Relaxed structures: In2AlAs2Sb

In In2AlAs2Sb, every As atom was replaced by N or P. Each began in the structure of In2AlAs2Sb, and the atoms and the lattice relaxed within its symmetry.

In2AlN2Sb (P3m1), unstable to distortion according to a learned potential, relaxed in r2SCAN (VASP):
{"group": "P3m1", "cell": {"a": 3.276, "c": 12.357}, "sites": [["Al", "1a", 0, 0, 0.0095], ["In", "1b", "1/3", "2/3", 0.7865], ["In", "1c", "2/3", "1/3", 0.5381], ["N", "1b", "1/3", "2/3", 0.967], ["N", "1c", "2/3", "1/3", 0.7164], ["Sb", "1a", 0, 0, 0.2325]]}

In2AlN2Sb (P3m1), unstable to distortion according to a learned potential, relaxed in PBEsol (VASP):
{"group": "P3m1", "cell": {"a": 3.27, "c": 11.828}, "sites": [["Al", "1a", 0, 0, 0.0148], ["In", "1b", "1/3", "2/3", 0.7827], ["In", "1c", "2/3", "1/3", 0.5232], ["N", "1b", "1/3", "2/3", 0.971], ["N", "1c", "2/3", "1/3", 0.7096], ["Sb", "1a", 0, 0, 0.2486]]}

In2AlP2Sb (P3m1), relaxed in r2SCAN (VASP):
{"group": "P3m1", "cell": {"a": 4.209, "c": 10.471}, "sites": [["Al", "1a", 0, 0, 0.0642], ["In", "1b", "1/3", "2/3", 0.7561], ["In", "1c", "2/3", "1/3", 0.4337], ["P", "1b", "1/3", "2/3", 0.0025], ["P", "1c", "2/3", "1/3", 0.676], ["Sb", "1a", 0, 0, 0.3176]]}

In2AlP2Sb (P3m1), held on the lattice of In2AlAs2Sb, relaxed in r2SCAN (VASP):
{"group": "P3m1", "cell": {"a": 4.318, "c": 10.671}, "sites": [["Al", "1a", 0, 0, 0.0655], ["In", "1b", "1/3", "2/3", 0.7551], ["In", "1c", "2/3", "1/3", 0.4325], ["P", "1b", "1/3", "2/3", 0.0017], ["P", "1c", "2/3", "1/3", 0.6753], ["Sb", "1a", 0, 0, 0.3199]]}

In2AlP2Sb (P3m1), held on the lattice of In2AlAs2Sb, relaxed in PBEsol (VASP):
{"group": "P3m1", "cell": {"a": 4.307, "c": 10.631}, "sites": [["Al", "1a", 0, 0, 0.0644], ["In", "1b", "1/3", "2/3", 0.7552], ["In", "1c", "2/3", "1/3", 0.4331], ["P", "1b", "1/3", "2/3", 0.0018], ["P", "1c", "2/3", "1/3", 0.6757], ["Sb", "1a", 0, 0, 0.3199]]}
